Computed properties of Ba2ZnGe (Amm2)

Ba2ZnGe was built from Ba2SnGe (Amm2) by replacing Sn by Zn.

How was it computed?
The geometry is from r2SCAN (our DFT code, 500 eV cutoff) under symmetry constraints. Values from PBEsol (our DFT code), the machine-learned potential MACE-MPA-0 and MS2 (GPAW) follow a separate relaxation.

Computing times, on virtual CPUs of a shared AMD EPYC server
Method | k-points | One run
r2SCAN (our DFT code) | 9×8×8 | 83 s on 1 CPU
PBEsol (our DFT code) | 9×8×8 | 70 s on 1 CPU
v2-sregTM (VASP) | 9×8×8 | not given
MS2 (GPAW) | 9×8×8 | not given
MACE-MPA-0 | n/a | under 1 s on 1 CPU
One run is the wall time to compute the 4-atom cell from scratch, at fixed geometry with those k-points, plus any analysis of its bands, orbitals and charges, which differs between methods.

Where are the atoms?
The crystal is orthorhombic (Amm2). Its primitive cell in POSCAR format:
Ba2ZnGe
1.0
4.5023 0 0
0 2.4269 6.2905
0 -2.4269 6.2905
Ge Zn Ba
1 1 2
Direct
0.5 0.423 0.423
0 0.3122 0.3122
0 0.0025 0.0025
0.5 0.7223 0.7223

What is known of its stability?
At 0 K, PBEsol finds no imaginary vibration at the zone centre.

What does the calculation predict?
Formation energy (eV/atom): r2SCAN gives −0.461, PBEsol gives −0.391, MACE-MPA-0 gives −0.389, MS2 gives −0.360
Volume per atom (Å³): r2SCAN gives 34.37, PBEsol gives 32.43, MACE-MPA-0 gives 34.75, MS2 gives 33.84
Bulk modulus (GPa): PBEsol gives 25, MACE-MPA-0 gives 26
Shear modulus (GPa): PBEsol gives 12, MACE-MPA-0 gives 13
Debye temperature from elasticity (K): PBEsol gives 160, MACE-MPA-0 gives 165
Highest TO phonon at Γ (cm⁻¹): PBEsol gives 161, MACE-MPA-0 gives 148

It has no band gap in r2SCAN.